Relaxed structures: Rh2In3

Films of Rh2In3 with (0001) faces were cut to different thicknesses. Each has the bulk's composition, and bare surfaces. The in-plane lattice was held at the bulk's, and all atoms relaxed.

Rh2In3 (P-3m1), relaxed in r2SCAN+SOC:
{"group": "P-3m1", "cell": {"a": 4.487, "c": 5.493}, "sites": [["In", "1a", 0, 0, 0], ["In", "2d", "1/3", "2/3", 0.647], ["Rh", "2d", "1/3", "2/3", 0.1502]]}

The (0001) surface of Rh2In3 (P-3m1), 5.5 Å film, relaxed in r2SCAN:
5
Lattice="4.4879 0 0 -2.2439 3.8866 0 0 0 16.8684" pbc="T T F"
In 0 2.591 6.535
Rh 2.244 1.296 7.576
In 0 0 8.434
Rh 0 2.591 9.293
In 2.244 1.296 10.333

The (0001) surface of Rh2In3 (P-3m1), 5.5 Å film, relaxed in PBEsol:
5
Lattice="4.4649 0 0 -2.2324 3.8667 0 0 0 16.8684" pbc="T T F"
In 0 2.578 6.534
Rh 2.232 1.289 7.586
In 0 0 8.434
Rh 0 2.578 9.283
In 2.232 1.289 10.334

The (0001) surface of Rh2In3 (P-3m1), 5.5 Å film, relaxed in r2SCAN+SOC:
5
Lattice="4.4873 0 0 -2.2436 3.8861 0 0 0 16.8684" pbc="T T F"
In 0 2.591 6.535
Rh 2.244 1.295 7.577
In 0 0 8.434
Rh 0 2.591 9.291
In 2.244 1.295 10.333

The (0001) surface of Rh2In3 (P-3m1), 10.9 Å film, relaxed in r2SCAN:
10
Lattice="4.4879 0 0 -2.2439 3.8866 0 0 0 22.332" pbc="T T F"
In 0 2.591 6.504
Rh 2.244 1.296 7.599
In 0 0 8.412
Rh 0 2.591 9.284
In 2.244 1.296 10.331
In 0 2.591 12.001
Rh 2.244 1.296 13.048
In 0 0 13.92
Rh 0 2.591 14.733
In 2.244 1.296 15.828

The (0001) surface of Rh2In3 (P-3m1), 10.9 Å film, relaxed in PBEsol:
10
Lattice="4.4649 0 0 -2.2324 3.8667 0 0 0 22.332" pbc="T T F"
In 0 2.578 6.519
Rh 2.232 1.289 7.622
In 0 0 8.426
Rh 0 2.578 9.286
In 2.232 1.289 10.341
In 0 2.578 11.992
Rh 2.232 1.289 13.047
In 0 0 13.906
Rh 0 2.578 14.71
In 2.232 1.289 15.813

The (0001) surface of Rh2In3 (P-3m1), 10.9 Å film, relaxed in r2SCAN+SOC:
10
Lattice="4.4873 0 0 -2.2436 3.8861 0 0 0 22.332" pbc="T T F"
In 0 2.591 6.503
Rh 2.244 1.295 7.6
In 0 0 8.411
Rh 0 2.591 9.283
In 2.244 1.295 10.331
In 0 2.591 12.001
Rh 2.244 1.295 13.049
In 0 0 13.921
Rh 0 2.591 14.732
In 2.244 1.295 15.829

The (0001) surface of Rh2In3 (P-3m1), 16.4 Å film, relaxed in r2SCAN:
15
Lattice="4.4879 0 0 -2.2439 3.8866 0 0 0 27.7956" pbc="T T F"
In 0 2.591 6.493
Rh 2.244 1.296 7.598
In 0 0 8.406
Rh 0 2.591 9.253
In 2.244 1.296 10.324
In 0 2.591 11.977
Rh 2.244 1.296 13.042
In 0 0 13.898
Rh 0 2.591 14.753
In 2.244 1.296 15.819
In 0 2.591 17.472
Rh 2.244 1.296 18.543
In 0 0 19.39
Rh 0 2.591 20.197
In 2.244 1.296 21.302

The (0001) surface of Rh2In3 (P-3m1), 16.4 Å film, relaxed in PBEsol:
15
Lattice="4.4649 0 0 -2.2324 3.8667 0 0 0 27.7956" pbc="T T F"
In 0 2.578 6.525
Rh 2.232 1.289 7.635
In 0 0 8.435
Rh 0 2.578 9.27
In 2.232 1.289 10.349
In 0 2.578 11.982
Rh 2.232 1.289 13.057
In 0 0 13.898
Rh 0 2.578 14.739
In 2.232 1.289 15.814
In 0 2.578 17.447
Rh 2.232 1.289 18.525
In 0 0 19.361
Rh 0 2.578 20.16
In 2.232 1.289 21.271

The (0001) surface of Rh2In3 (P-3m1), 16.4 Å film, relaxed in r2SCAN+SOC:
15
Lattice="4.4873 0 0 -2.2436 3.8861 0 0 0 27.7956" pbc="T T F"
In 0 2.591 6.495
Rh 2.244 1.295 7.6
In 0 0 8.406
Rh 0 2.591 9.253
In 2.244 1.295 10.325
In 0 2.591 11.977
Rh 2.244 1.295 13.043
In 0 0 13.898
Rh 0 2.591 14.753
In 2.244 1.295 15.818
In 0 2.591 17.471
Rh 2.244 1.295 18.543
In 0 0 19.39
Rh 0 2.591 20.196
In 2.244 1.295 21.301

The (0001) surface of Rh2In3 (P-3m1), 21.9 Å film, relaxed in r2SCAN:
20
Lattice="4.4879 0 0 -2.2439 3.8866 0 0 0 33.2592" pbc="T T F"
In 0 2.591 6.482
Rh 2.244 1.296 7.589
In 0 0 8.395
Rh 0 2.591 9.24
In 2.244 1.296 10.32
In 0 2.591 11.963
Rh 2.244 1.296 13.035
In 0 0 13.895
Rh 0 2.591 14.722
In 2.244 1.296 15.809
In 0 2.591 17.45
Rh 2.244 1.296 18.537
In 0 0 19.364
Rh 0 2.591 20.224
In 2.244 1.296 21.296
In 0 2.591 22.939
Rh 2.244 1.296 24.019
In 0 0 24.865
Rh 0 2.591 25.67
In 2.244 1.296 26.777

The (0001) surface of Rh2In3 (P-3m1), 21.9 Å film, relaxed in PBEsol:
20
Lattice="4.4649 0 0 -2.2324 3.8667 0 0 0 33.2592" pbc="T T F"
In 0 2.578 6.529
Rh 2.232 1.289 7.642
In 0 0 8.439
Rh 0 2.578 9.272
In 2.232 1.289 10.359
In 0 2.578 11.982
Rh 2.232 1.289 13.064
In 0 0 13.909
Rh 0 2.578 14.723
In 2.232 1.289 15.819
In 0 2.578 17.44
Rh 2.232 1.289 18.536
In 0 0 19.35
Rh 0 2.578 20.195
In 2.232 1.289 21.277
In 0 2.578 22.9
Rh 2.232 1.289 23.987
In 0 0 24.82
Rh 0 2.578 25.618
In 2.232 1.289 26.73

The (0001) surface of Rh2In3 (P-3m1), 21.9 Å film, relaxed in r2SCAN+SOC:
20
Lattice="4.4873 0 0 -2.2436 3.8861 0 0 0 33.2592" pbc="T T F"
In 0 2.591 6.484
Rh 2.244 1.295 7.591
In 0 0 8.395
Rh 0 2.591 9.24
In 2.244 1.295 10.321
In 0 2.591 11.963
Rh 2.244 1.295 13.035
In 0 0 13.895
Rh 0 2.591 14.721
In 2.244 1.295 15.81
In 0 2.591 17.45
Rh 2.244 1.295 18.538
In 0 0 19.364
Rh 0 2.591 20.224
In 2.244 1.295 21.296
In 0 2.591 22.938
Rh 2.244 1.295 24.019
In 0 0 24.864
Rh 0 2.591 25.668
In 2.244 1.295 26.775
